Computed properties of W2Pt (Fm-3m)

This crystal was built from W2Ni (Fm-3m; itself made from CoSi2 by substitution) by replacing Ni by Pt.

How was it computed?
The geometry is from r2SCAN (VASP, 450 eV cutoff) under symmetry constraints. Values from the machine-learned potential SevenNet-l3i5 and LDA (VASP) follow a separate relaxation.

Computing times, on virtual CPUs of a shared Intel Xeon server
Method | k-points | One run
r2SCAN (VASP) | 12×12×12 | not given
r2SCAN (GPAW) | 12×12×12 | 71 s on 4 CPUs
LDA (VASP) | 12×12×12 | not given
r2SCAN+rVV10 (VASP) | 12×12×12 | not given
SevenNet-l3i5 | n/a | under 1 s on 1 CPU
One run is the wall time to compute the 3-atom cell from scratch, at fixed geometry with those k-points, plus any analysis of its bands, orbitals and charges, which differs between methods.

A machine-learned potential finds that this structure, once disturbed, distorts and gains at least 915 meV per atom. The Fermi velocity is from interpolated bands, which at times puts it 10 to 20% too low. The density of states is a broadened average over interpolated bands, and can be 20% or more from the value at the Fermi level itself.

What does the calculation predict?
Property | r2SCAN | SevenNet-l3i5 | LDA
Formation energy (eV/atom) | 0.916 | 0.660 | 0.913
Volume per atom (Å³) | 18.48 | 18.66 | 17.83
Density of states at E_F (states/eV per atom) | 1.20 | n/a | 1.08
Highest phonon at Γ (cm⁻¹) | 130 | 131 | n/a
Mean Fermi velocity (10⁵ m/s) | 4.3 | n/a | 4.8

It has no band gap in r2SCAN, and the states at the Fermi level are mainly W d and Pt d. The force field EAM disagrees on the highest TO phonon at Γ, giving 168 cm⁻¹.

What is known of its stability?
At 0 K, r2SCAN finds no imaginary vibration at the zone centre, though SevenNet-l3i5 finds it unstable against strain. In r2SCAN it is unstable against its elements.

Where are the atoms?
The crystal is cubic (Fm-3m). Its primitive cell in extended XYZ format, in Å:
3
Lattice="0 3.0262 3.0262 3.0262 0 3.0262 3.0262 3.0262 0" pbc="T T T"
Pt 0 0 0
W 4.539 4.539 4.539
W 1.513 1.513 1.513